Relaxed structures: MgScGaO4

One point defect at a time was put into MgScGaO4: O vacancy (next to 2 Ga, 1 Mg and 1 Sc); Mg vacancy; Ga vacancy. The perfect cell has 28 atoms. Its lattice was held, and the atoms relaxed.

MgScGaO4 (Imma), relaxed in r2SCAN (VASP):
{"group": "Imma", "cell": {"a": 5.995, "b": 6.132, "c": 8.534}, "sites": [["Ga", "4c", 0.25, 0.25, 0.25], ["Mg", "4e", 0, 0.25, 0.8786], ["O", "8h", 0, 0.0261, 0.2522], ["O", "8i", 0.2357, 0.25, 0.4854], ["Sc", "4b", 0, 0, 0.5]]}

A neutral O vacancy (next to 2 Ga, 1 Mg and 1 Sc) in MgScGaO4 (Imma), 28-atom cell, relaxed in r2SCAN (VASP):
27
Lattice="0 5.9945 0 6.1323 0 0 0 0 -8.5338" pbc="T T T"
O 1.768 4.448 -8.512
O 4.694 4.421 -8.488
Ga 2.552 0.423 -8.349
Mg 5.944 1.483 -7.372
O 3.098 3.069 -6.544
Sc 4.607 4.531 -6.462
O 3.034 5.918 -6.501
Sc 1.543 4.406 -6.391
O 6.121 3.055 -6.256
O 0.023 5.892 -6.27
Mg 3.076 1.506 -5.337
O 1.365 1.487 -4.284
Ga 6.083 2.978 -4.257
O 1.37 4.453 -4.289
O 4.763 4.479 -4.3
Ga 6.131 5.959 -4.278
O 4.762 1.47 -4.236
Mg 3.076 4.482 -3.199
O 0.04 0.048 -2.275
Sc 1.573 1.477 -2.253
O 0.007 2.849 -2.25
O 3.04 0.092 -2.109
Sc 4.607 1.377 -2.081
O 3.074 2.897 -2.015
Mg 0.117 4.45 -1.13
Ga 3.277 3.215 -0.102
O 4.345 1.523 -0.005

A neutral O vacancy (next to 2 Ga, 1 Mg and 1 Sc) in MgScGaO4 (Imma), 28-atom cell, relaxed in PBEsol (VASP):
27
Lattice="0 5.995 0 6.1237 0 0 0 0 -8.5254" pbc="T T T"
O 1.763 4.449 -8.5
O 4.675 4.431 -8.478
Ga 2.555 0.418 -8.341
Mg 5.946 1.482 -7.368
O 3.095 3.076 -6.532
Sc 4.6 4.529 -6.462
O 3.031 5.907 -6.487
Sc 1.542 4.403 -6.381
O 6.113 3.063 -6.253
O 0.027 5.881 -6.273
Mg 3.075 1.504 -5.332
O 1.363 1.486 -4.28
O 1.367 4.454 -4.285
O 4.755 4.481 -4.299
Ga 6.121 5.959 -4.279
O 4.757 1.47 -4.226
Ga 6.071 2.981 -4.25
Mg 3.071 4.484 -3.195
O 0.042 0.057 -2.265
Sc 1.57 1.479 -2.262
O 0.005 2.842 -2.243
O 3.035 0.104 -2.107
Sc 4.604 1.375 -2.074
O 3.067 2.888 -2.017
Mg 0.115 4.451 -1.127
Ga 3.267 3.214 -0.103
O 4.341 1.527 -0.008

A neutral Mg vacancy in MgScGaO4 (Imma), 28-atom cell, spin-polarized, relaxed in r2SCAN (VASP):
27
Lattice="0 5.9945 0 6.1323 0 0 0 0 -8.5338" pbc="T T T"
O 1.701 4.496 -8.524
O 4.431 4.496 -8.524
O 3.066 3.097 -6.52
O 3.066 5.895 -6.52
Sc 1.571 4.496 -6.392
Sc 4.562 4.496 -6.392
O 0 3.198 -6.195
O 0 5.793 -6.195
Mg 3.066 1.499 -5.404
O 1.367 1.499 -4.257
O 4.765 1.499 -4.257
O 1.383 4.496 -4.255
O 4.75 4.496 -4.255
Ga 0 3.015 -4.235
Ga 0 5.977 -4.235
Mg 3.066 4.496 -3.191
O 0 0.093 -2.228
Sc 1.545 1.499 -2.168
Sc 4.587 1.499 -2.168
O 0 2.904 -2.228
O 3.066 0.075 -2.055
O 3.066 2.923 -2.055
Mg 0 4.496 -1.067
O 1.891 1.499 -0.058
O 4.241 1.499 -0.058
Ga 3.066 3.063 -0.033
Ga 3.066 5.929 -0.033

A neutral Mg vacancy in MgScGaO4 (Imma), 28-atom cell, spin-polarized, relaxed in PBEsol (VASP):
27
Lattice="0 5.995 0 6.1237 0 0 0 0 -8.5254" pbc="T T T"
O 1.699 4.496 -8.513
O 4.425 4.496 -8.513
O 3.062 3.107 -6.508
O 3.062 5.886 -6.508
Sc 1.553 4.496 -6.385
Sc 4.57 4.496 -6.385
O 0 3.19 -6.194
O 0 5.803 -6.194
Mg 3.062 1.499 -5.4
O 1.381 4.496 -4.253
O 4.743 4.496 -4.253
O 1.37 1.499 -4.247
O 4.754 1.499 -4.247
Ga 0 3.01 -4.241
Ga 0 5.983 -4.241
Mg 3.062 4.496 -3.186
O 0 0.101 -2.224
Sc 1.541 1.499 -2.164
Sc 4.583 1.499 -2.164
O 0 2.897 -2.224
O 3.062 0.085 -2.054
O 3.062 2.913 -2.054
Mg 0 4.496 -1.069
O 1.882 1.499 -0.062
O 4.242 1.499 -0.062
Ga 3.062 3.061 -0.027
Ga 3.062 5.932 -0.027

A neutral Ga vacancy in MgScGaO4 (Imma), 28-atom cell, spin-polarized, relaxed in r2SCAN (VASP):
{"group": "P2/m", "cell": {"a": 5.995, "b": 6.132, "c": 8.534, "beta": 90.0}, "sites": [["Ga", "1c", 0, 0, 0.5], ["Ga", "1e", 0.5, 0.5, 0], ["Ga", "1g", 0.5, 0, 0.5], ["Mg", "2m", 0.2659, 0, 0.8596], ["Mg", "2n", 0.2592, 0.5, 0.6215], ["O", "2m", 0.009, 0, 0.2613], ["O", "2m", 0.4775, 0, 0.2744], ["O", "2n", 0.0165, 0.5, 0.2618], ["O", "2n", 0.4803, 0.5, 0.2389], ["O", "4o", 0.2481, 0.2222, 0.4963], ["O", "4o", 0.2964, 0.2516, 0.0014], ["Sc", "4o", 0.242, 0.2519, 0.2462]]}

A neutral Ga vacancy in MgScGaO4 (Imma), 28-atom cell, spin-polarized, relaxed in PBEsol (VASP):
{"group": "P2/m", "cell": {"a": 5.995, "b": 6.124, "c": 8.525, "beta": 90.0}, "sites": [["Ga", "1c", 0, 0, 0.5], ["Ga", "1e", 0.5, 0.5, 0], ["Ga", "1g", 0.5, 0, 0.5], ["Mg", "2m", 0.2689, 0, 0.8615], ["Mg", "2n", 0.2566, 0.5, 0.6209], ["O", "2m", 0.008, 0, 0.2598], ["O", "2m", 0.4745, 0, 0.2743], ["O", "2n", 0.019, 0.5, 0.262], ["O", "2n", 0.4794, 0.5, 0.2416], ["O", "4o", 0.2479, 0.2209, 0.496], ["O", "4o", 0.2984, 0.2515, 0.0036], ["Sc", "4o", 0.2385, 0.2536, 0.2457]]}
